Tetragonal Pd3Ni3Mg2N2 from first principles

This crystal was derived from Pd3Ni3Zn2N2 (P4mm; itself made from Ni3ZnN by substitution) by replacing Zn by Mg.

We optimised the atoms and lattice with plane-wave PBE in VASP, keeping the symmetry. For comparison we relaxed it with the machine-learned potential MACE-MPA-0.

Computing times, on virtual CPUs of a shared server
Method | k-points | One run
PBE (VASP) | 8×8×4 | 4.2 min on 2 CPUs
r2SCAN (VASP) | 8×8×4 | 12 min on 4 CPUs
MACE-MPA-0 | n/a | under 1 s on 1 CPU
One run is the wall time to compute the 10-atom cell from scratch, at fixed geometry with those k-points, plus any analysis of its bands, orbitals and charges, which differs between methods.

The density of states is a broadened average over interpolated bands, and can be 20% or more from the value at the Fermi level itself. The properties listed below are for a state with no moment on Ni.

Property | Method and value
Formation energy (eV/atom) | PBE gives −0.123, MACE-MPA-0 gives −0.162
Volume per atom (Å³) | PBE gives 12.89, MACE-MPA-0 gives 12.92
Density of states at E_F (states/eV per atom) | PBE gives 0.65

It has no band gap in PBE, and the states at the Fermi level are mainly Ni d and Pd d. Local-orbital PBEsol in the program CP2K has no result, as it failed a test of convergence.

At 0 K, MACE-MPA-0 finds it unstable against strain.

Tetragonal, P4mm (No. 99), with a = 4.022 Å, c = 7.970 Å
N 1b (1/2, 1/2, 0.234), 1b (1/2, 1/2, 0.764)
Ni 1b (1/2, 1/2, 0.995), 2c (0, 1/2, 0.762)
Mg 1a (0, 0, 0.989), 1a (0, 0, 0.512)
Pd 2c (0, 1/2, 0.238), 1b (1/2, 1/2, 0.506)